Lu3Sb2S (P-3m1)

This crystal was built from Sc3Sb2S (P-3m1) by replacing Sc by Lu.

Structure relaxed by r2SCAN in our DFT code. Relaxed separately: PBEsol (our DFT code).

Computing times, on virtual CPUs of a shared AMD EPYC server
Method | k-points | One run
r2SCAN (our DFT code) | 11×11×4 | 48 s on 1 CPU
PBEsol (our DFT code) | 11×11×4 | 36 s on 1 CPU
r2SCAN+SOC (our DFT code) | 11×11×4 | 2.1 min on 2 CPUs
OFR2 (VASP) | 11×11×4 | not given
HSE06 (our DFT code) | 9×9×3 | 67 s on 6 CPUs
HISS (our DFT code) | 9×9×3 | 52 s on 6 CPUs
One run is the wall time to compute the 6-atom cell from scratch, at fixed geometry with those k-points, plus any analysis of its bands, orbitals and charges, which differs between methods.

The formation energy's elemental references include the S8 molecule. The plasma energy is the unscreened one, from the bands' slopes on the Fermi surface, which was sampled on a fine grid of its own, and not on the k-mesh. It is not the plasmon's energy, which is shifted by transitions between bands. Among metals that have been measured, Drude fits to optical data mostly come within 10% of such values for simple and noble metals. They are up to about 40% lower for transition metals and their compounds, and lower still for strongly correlated ones. The mean over directions is a root mean square, and can be far from the value in any one direction: here the values in the basal plane and along c differ by a factor of up to 1.6. The resistivity is only the part that phonons cause in a perfect, ordered crystal, by the Boltzmann equation with harmonic phonons and no thermal expansion. In tests, half of 74 compounds measured 1.1 to 2 times r2SCAN's value, or 1.2 to 2.1 times PBEsol's, in part from their defects. A quarter measured more, carbides often several times as much, and a few about a third less than was computed. The mean over directions is the inverse of the mean conductivity, and is near a polycrystal's value.

data_Lu3Sb2S
_symmetry_space_group_name_H-M 'P-3m1'
_symmetry_Int_Tables_number 164
_cell_length_a 4.141
_cell_length_b 4.141
_cell_length_c 10.091
_cell_angle_alpha 90
_cell_angle_beta 90
_cell_angle_gamma 120
loop_
_atom_site_label
_atom_site_fract_x
_atom_site_fract_y
_atom_site_fract_z
S1 0 0 0.5
Lu1 0 0 0
Lu2 0.3333 0.6667 0.3541
Sb1 0.6667 0.3333 0.1783

At 0 K, r2SCAN finds no imaginary vibration in a supercell of 192 atoms.

Property | Method and value
Formation energy (eV/atom) | r2SCAN gives −1.470, PBEsol gives −1.298
Volume per atom (Å³) | r2SCAN gives 24.98, PBEsol gives 24.06
Resistivity from phonons at 300 K (mean over directions), in μΩ cm | r2SCAN gives 39.5, PBEsol gives 34.0
Drude plasma energy (mean over directions), in eV | r2SCAN gives 3.53, PBEsol gives 3.57

It has no band gap in r2SCAN, and the states at the Fermi level are mainly Lu d. It has none in HSE06 or HISS either.